Crystal record: Co15Au4Sb (P4/mmm)

The starting structure is that of Ni15Al4Sb (P4/mmm), with Ni replaced by Co, and Al replaced by Au.

VASP relaxed the atoms and the lattice in PBE, with PBE PAW potentials (Co, Sb, Au), a 520 eV cutoff, Gaussian smearing of 0.1 eV and 7×7×2 k-points along the computed cell's own vectors. The spins are collinear and spin–orbit coupling is left out, so no moment has an orbital part. An atom's moment is the part within a sphere round it, so the atoms' moments needn't add up to the cell's. In a test, such moments on V to Ni lay typically 0.2 to 0.4 μB from measured ordered moments.

Computing times, on virtual CPUs of a shared server
Method | k-points | Work | Runs | Total CPU time
PBE (VASP) | 7×7×2 | 1 cell of 20 atoms, relaxed | 2 | 73 min
A total includes any relaxation, mostly from another method's geometry, and further runs for band edges, spin states, other properties or references, whose cells and meshes can differ.

The PBE formation energy is against the pure elements, each relaxed by the same method, and has no fitted corrections. In a test on known compounds, such values lay typically 0.05 eV per atom from measured enthalpies, and over 0.18 in one case of ten.

Property | Method and value
Net spin moment of the 20-atom cell | PBE gives 24.08 μB
Formation energy | PBE gives 0.160 eV/atom
Volume | PBE gives 12.75 Å³ per atom

In PBE the state given has parallel spins, and no gap or one of under 0.1 eV. Its spins started with sizes of 2.5 μB on Co. The crystal was relaxed from a start with parallel spins. No other order was tried, so the true one is left open. The relaxation kept the symmetry of the atoms and their starting spins. Any distortions of under 0.02 Å were then averaged out.

As the formation energy is positive, the crystal is unstable against its elements in this method.

The crystal is tetragonal, P4/mmm (No. 123), with a = 3.706 Å, c = 18.569 Å. These and the sites are of the conventional cell, and the computed one has 20 atoms.

Element | Site | Position | Spin moment in PBE (μB)
Co | 1c | 1/2, 1/2, 0 | 0.94
Co | 2h | 1/2, 1/2, 0.1991 | 1.73
Co | 2h | 1/2, 1/2, 0.4001 | 1.74
Co | 4i | 0, 1/2, 0.1032 | 1.50
Co | 4i | 0, 1/2, 0.3007 | 1.74
Co | 2e | 0, 1/2, 1/2 | 1.74
Sb | 1a | 0, 0, 0 | −0.05
Au | 2g | 0, 0, 0.2016 | 0.11
Au | 2g | 0, 0, 0.4004 | 0.09